Computed properties of LiSbZr2O6 (P4/mmm)

The starting structure is that of PbTiO3 (Pmmm), with Pb replaced by equal parts of Li and Sb and Ti replaced by Zr in one ordered arrangement.

The geometry is from PBE (ABINIT, 44 Ha cutoff) under symmetry constraints. Single-point runs followed with mBJ (VASP). Values from the machine-learned potential MACE-MPA-0 and AM05 (VASP) follow a separate relaxation.

Computing times, on virtual CPUs of a shared server
Method | k-points | One run
PBE (ABINIT) | 6×6×3 | 3.7 min on 8 CPUs
AM05 (VASP) | 6×6×3 | not given
mBJ (VASP) | 6×6×3 | not given
MACE-MPA-0 | n/a | under 1 s on 1 CPU
One run is the wall time to compute the 10-atom cell from scratch, at fixed geometry with those k-points, plus any analysis of its bands, orbitals and charges, which differs between methods.

A machine-learned potential finds that this structure, once disturbed, distorts and gains at least 276 meV per atom.

Property | Method and value
Band gap (eV) | mBJ gives 2.55, AM05 gives 1.54
Formation energy (eV/atom) | PBE gives −2.283, MACE-MPA-0 gives −2.422
Volume per atom (Å³) | PBE gives 13.99, MACE-MPA-0 gives 14.32, AM05 gives 13.58
Harmonic-mean electron mass (m_e) | mBJ gives 0.655, AM05 gives 0.450
Highest TO phonon at Γ (cm⁻¹) | MACE-MPA-0 gives 774

At 0 K, PBE in the program VASP finds it unstable, with imaginary vibration at the zone centre (down to 246i cm⁻¹).

The crystal is tetragonal (P4/mmm). Its primitive cell in POSCAR format:
LiSbZr2O6
1.0
4.1039 0 0
0 4.1039 0
0 0 8.3097
Li O Zr Sb
1 6 2 1
Direct
0 0 0
0.5 0.5 0
0.5 0 0.2836
0 0.5 0.2836
0.5 0.5 0.5
0.5 0 0.7164
0 0.5 0.7164
0.5 0.5 0.2488
0.5 0.5 0.7512
0 0 0.5